Relaxed structures: RbCuMnS2

Biaxial strain was applied to RbCuMnS2 in the (100) plane. Positive strain is tensile. The atoms and the rest of the lattice relaxed, so that the only stress is the imposed one.

RbCuMnS2 (I-4m2), spin-polarized, relaxed in PBEsol (GPAW):
{"group": "I-4m2", "cell": {"a": 3.877, "c": 13.424}, "sites": [["Cu", "2d", 0, 0.5, 0.75], ["Mn", "2c", 0, 0.5, 0.25], ["Rb", "2a", 0, 0, 0], ["S", "4e", 0, 0, 0.3497]]}

RbCuMnS2 (I-4m2), -1% biaxial strain in the (100) plane, spin-polarized, relaxed in PBEsol (GPAW):
{"group": "Imm2", "cell": {"a": 3.839, "b": 3.896, "c": 13.291}, "sites": [["Cu", "2a", 0, 0, 0.251], ["Mn", "2a", 0, 0, 0.7491], ["Rb", "2b", 0, 0.5, 0.9998], ["S", "2b", 0, 0.5, 0.3507], ["S", "2b", 0, 0.5, 0.6495]]}

RbCuMnS2 (I-4m2), -0.5% biaxial strain in the (100) plane, spin-polarized, relaxed in PBEsol (GPAW):
{"group": "Imm2", "cell": {"a": 3.858, "b": 3.886, "c": 13.358}, "sites": [["Cu", "2a", 0, 0, 0.2505], ["Mn", "2a", 0, 0, 0.7495], ["Rb", "2b", 0, 0.5, 0.9999], ["S", "2b", 0, 0.5, 0.3502], ["S", "2b", 0, 0.5, 0.6499]]}

RbCuMnS2 (I-4m2), +0.5% biaxial strain in the (100) plane, spin-polarized, relaxed in PBEsol (GPAW):
{"group": "Imm2", "cell": {"a": 3.868, "b": 3.897, "c": 13.492}, "sites": [["Cu", "2b", 0, 0.5, 0.2504], ["Mn", "2b", 0, 0.5, 0.7496], ["Rb", "2a", 0, 0, 0.9999], ["S", "2a", 0, 0, 0.3493], ["S", "2a", 0, 0, 0.6508]]}

RbCuMnS2 (I-4m2), +1% biaxial strain in the (100) plane, spin-polarized, relaxed in PBEsol (GPAW):
{"group": "Imm2", "cell": {"a": 3.859, "b": 3.916, "c": 13.559}, "sites": [["Cu", "2a", 0, 0, 0.2509], ["Mn", "2a", 0, 0, 0.7491], ["Rb", "2b", 0, 0.5, 0.9997], ["S", "2b", 0, 0.5, 0.3489], ["S", "2b", 0, 0.5, 0.6514]]}

RbCuMnS2 (I-4m2), +1% biaxial strain in the (100) plane, other dimensions held, spin-polarized, relaxed in PBEsol (GPAW):
{"group": "Imm2", "cell": {"a": 3.877, "b": 3.916, "c": 13.559}, "sites": [["Cu", "2a", 0, 0, 0.2506], ["Mn", "2a", 0, 0, 0.7494], ["Rb", "2b", 0, 0.5, 0.9998], ["S", "2b", 0, 0.5, 0.3486], ["S", "2b", 0, 0.5, 0.6516]]}
